Relaxed structures: Ti2V2Ir

In Ti2V2Ir, every Ir atom was replaced by Pt or Au. Each began in the structure of Ti2V2Ir, and the atoms and the lattice relaxed within its symmetry.

Ti2V2Ir (I4/mmm), relaxed in LDA (VASP):
{"group": "I4/mmm", "cell": {"a": 3.005, "c": 15.257}, "sites": [["Ir", "2a", 0, 0, 0], ["Ti", "4e", 0, 0, 0.3964], ["V", "4e", 0, 0, 0.2067]]}

Ti2V2Ir (I4/mmm), relaxed in GAM (VASP):
{"group": "I4/mmm", "cell": {"a": 3.071, "c": 15.538}, "sites": [["Ir", "2a", 0, 0, 0], ["Ti", "4e", 0, 0, 0.3972], ["V", "4e", 0, 0, 0.206]]}

Ti2V2Ir (I4/mmm), relaxed in LAK (VASP):
{"group": "I4/mmm", "cell": {"a": 3.105, "c": 15.585}, "sites": [["Ir", "2a", 0, 0, 0], ["Ti", "4e", 0, 0, 0.3977], ["V", "4e", 0, 0, 0.2069]]}

Ti2V2Ir (I4/mmm), relaxed in HSE06 (our DFT code):
{"group": "I4/mmm", "cell": {"a": 3.047, "c": 15.399}, "sites": [["Ir", "2a", 0, 0, 0], ["Ti", "4e", 0, 0, 0.3964], ["V", "4e", 0, 0, 0.2083]]}

Ti2V2Pt (I4/mmm), relaxed in PBEsol (our DFT code):
{"group": "I4/mmm", "cell": {"a": 3.076, "c": 15.248}, "sites": [["Pt", "2a", 0, 0, 0], ["Ti", "4e", 0, 0, 0.3951], ["V", "4e", 0, 0, 0.2061]]}

Ti2V2Pt (I4/mmm), relaxed in GAM (VASP):
{"group": "I4/mmm", "cell": {"a": 3.117, "c": 15.505}, "sites": [["Pt", "2a", 0, 0, 0], ["Ti", "4e", 0, 0, 0.3946], ["V", "4e", 0, 0, 0.2058]]}

Ti2V2Pt (I4/mmm), relaxed in LAK (VASP):
{"group": "I4/mmm", "cell": {"a": 3.156, "c": 15.416}, "sites": [["Pt", "2a", 0, 0, 0], ["Ti", "4e", 0, 0, 0.3964], ["V", "4e", 0, 0, 0.2062]]}

Ti2V2Pt (I4/mmm), relaxed in HSE06 (our DFT code):
{"group": "I4/mmm", "cell": {"a": 3.098, "c": 15.245}, "sites": [["Pt", "2a", 0, 0, 0], ["Ti", "4e", 0, 0, 0.3947], ["V", "4e", 0, 0, 0.2074]]}

Ti2V2Au (I4/mmm), relaxed in PBEsol (our DFT code):
{"group": "I4/mmm", "cell": {"a": 3.087, "c": 15.663}, "sites": [["Au", "2a", 0, 0, 0], ["Ti", "4e", 0, 0, 0.3896], ["V", "4e", 0, 0, 0.2068]]}

Ti2V2Au (I4/mmm), relaxed in LDA (VASP):
{"group": "I4/mmm", "cell": {"a": 3.053, "c": 15.56}, "sites": [["Au", "2a", 0, 0, 0], ["Ti", "4e", 0, 0, 0.3891], ["V", "4e", 0, 0, 0.2067]]}

Ti2V2Au (I4/mmm), relaxed in GAM (VASP):
{"group": "I4/mmm", "cell": {"a": 3.11, "c": 16.311}, "sites": [["Au", "2a", 0, 0, 0], ["Ti", "4e", 0, 0, 0.3876], ["V", "4e", 0, 0, 0.2077]]}

Ti2V2Au (I4/mmm), relaxed in LAK (VASP):
{"group": "I4/mmm", "cell": {"a": 3.163, "c": 15.974}, "sites": [["Au", "2a", 0, 0, 0], ["Ti", "4e", 0, 0, 0.3902], ["V", "4e", 0, 0, 0.2073]]}

Ti2V2Au (I4/mmm), relaxed in HSE06 (our DFT code):
{"group": "I4/mmm", "cell": {"a": 3.08, "c": 16.022}, "sites": [["Au", "2a", 0, 0, 0], ["Ti", "4e", 0, 0, 0.3875], ["V", "4e", 0, 0, 0.2076]]}
